Tetragonal Zr3PdZn2 from first principles

The starting structure is a calculated one from the Alexandria database (agm003438146).

Method
The geometry is from PBEsol (our DFT code, 420 eV cutoff) under symmetry constraints. Values from the machine-learned potential MACE-MPA-0 follow a separate relaxation.

Computing times, on virtual CPUs of a shared AMD EPYC server
Method | k-points | One run
PBEsol (our DFT code) | 10×10×4 | 28 s on 1 CPU
OFR2 (VASP) | 10×10×4 | not given
r2SCAN (our DFT code) | 10×10×4 | 24 s on 1 CPU
HISS (our DFT code) | 8×8×3 | 56 s on 2 CPUs
HSE06 (our DFT code) | 8×8×3 | 51 s on 2 CPUs
MACE-MPA-0 | n/a | under 1 s on 1 CPU
One run is the wall time to compute the 6-atom cell from scratch, at fixed geometry with those k-points, plus any analysis of its bands, orbitals and charges, which differs between methods.

The plasma energy is the unscreened one, from the bands' slopes on the Fermi surface, which was sampled on a fine grid of its own, and not on the k-mesh. It is not the plasmon's energy, which is shifted by transitions between bands. Among metals that have been measured, Drude fits to optical data mostly come within 10% of such values for simple and noble metals. They are up to about 40% lower for transition metals and their compounds, and lower still for strongly correlated ones. The mean over directions is a root mean square. The product ρλ of resistivity and mean free path follows from the Fermi surface alone, which was sampled on a fine grid of its own, and not on the k-mesh. It assumes one mean free path λ for all electrons, and gives neither ρ nor λ by itself. The smaller it is, the less resistivity a thin film's or wire's surfaces add. As a guide to real films it is rough: among metals that have been measured, fits to resistivity against thickness match it for some, and are larger for most, at times tenfold. The mean over directions is a harmonic one.

Structure
The crystal is tetragonal (P4/mmm). Its primitive cell in extended XYZ format, in Å:
6
Lattice="3.3201 0 0 0 3.3201 0 0 0 9.7462" pbc="T T T"
Zn 1.66 1.66 1.612
Zn 1.66 1.66 8.134
Zr 0 0 0
Zr 0 0 3.24
Zr 0 0 6.506
Pd 1.66 1.66 4.873

Properties
Property | Method and value
Formation energy (eV/atom) | PBEsol gives −0.393, MACE-MPA-0 gives −0.388
Volume per atom (Å³) | PBEsol gives 17.91, MACE-MPA-0 gives 18.56
Drude plasma energy (mean over directions), in eV | PBEsol gives 3.65
Resistivity times mean free path, ρλ (mean over directions), in 10⁻¹⁶ Ω m² | PBEsol gives 13.1

It has no band gap in PBEsol, and the states at the Fermi level are mainly Zr d. It has none in HISS or HSE06 either.

Stability
At 0 K, PBEsol finds an imaginary vibration in a supercell of 192 atoms, which may only come from too few k-points, though PBEsol in the program VASP finds no imaginary vibration at the zone centre.